Tetragonal Zr2RuOsFe2Sn2 from first principles

Zr2RuOsFe2Sn2 was derived from ZrRuFeSn (F-43m) by rearranging the Fe and Ru atoms into a pattern of space group P-43m, then replacing 50% of the Ru by Os in an ordered pattern.

The geometry is from HSE06 (our DFT code, 420 eV cutoff) under symmetry constraints. Values from r2SCAN (our DFT code) and the machine-learned potential PET-OMat-S follow a separate relaxation.

Computing times, on virtual CPUs of a shared AMD EPYC server
Method | k-points | One run
HSE06 (our DFT code) | 5×5×5 | 83 s on 8 CPUs
r2SCAN (our DFT code) | 5×5×5 | 1.8 min on 1 CPU
OFR2 (VASP) | 5×5×5 | not given
r2SCAN+rVV10 (our DFT code) | 5×5×5 | 76 s on 4 CPUs
HISS (our DFT code) | 3×3×3 | 1.7 min on 2 CPUs
PET-OMat-S | n/a | under 1 s on 1 CPU
One run is the wall time to compute the 16-atom cell from scratch, at fixed geometry with those k-points, plus any analysis of its bands, orbitals and charges, which differs between methods. Semilocal runs correct the energies, forces and stresses of HISS (our DFT code) for a coarse k-mesh, and a single run's time leaves them out.

The properties listed below are for a state with no moment on Fe. Spin-orbit coupling is left out of the properties listed below, though the crystal holds Os.

The crystal is tetragonal (P-42m). Its primitive cell in fractional coordinates:
a, b, c = 6.322, 6.321, 6.321 Å; α, β, γ = 90°, 90°, 90°
Fe 0.25 0.75 0.25
Fe 0.25 0.25 0.75
Fe 0.75 0.75 0.75
Fe 0.25 0.75 0.75
Ru 0.75 0.25 0.25
Ru 0.25 0.25 0.25
Zr 0.0053 0.9958 0.9958
Zr 0.0053 0.5042 0.5042
Zr 0.4947 0.9958 0.5042
Zr 0.4947 0.5042 0.9958
Os 0.75 0.25 0.75
Os 0.75 0.75 0.25
Sn 0.4959 0.503 0.503
Sn 0.4959 0.997 0.997
Sn 0.0041 0.503 0.997
Sn 0.0041 0.997 0.503

At 0 K, PET-OMat-S finds no imaginary vibration at the zone centre. Its HSE06 energy of mixing from ZrRuFeSn and ZrOsFeSn in the P-43m structure is −3 meV/atom.

Property | Method and value
Band gap (eV) | HSE06 gives 1.17, r2SCAN gives 0.13
Formation energy (eV/atom) | HSE06 gives −0.241, r2SCAN gives −0.239, PET-OMat-S gives −0.302
Volume per atom (Å³) | HSE06 gives 15.79, r2SCAN gives 15.93, PET-OMat-S gives 16.22
Bulk modulus (GPa) | PET-OMat-S gives 173

The hybrid HISS in our DFT code disagrees on the band gap, giving 1.70 eV.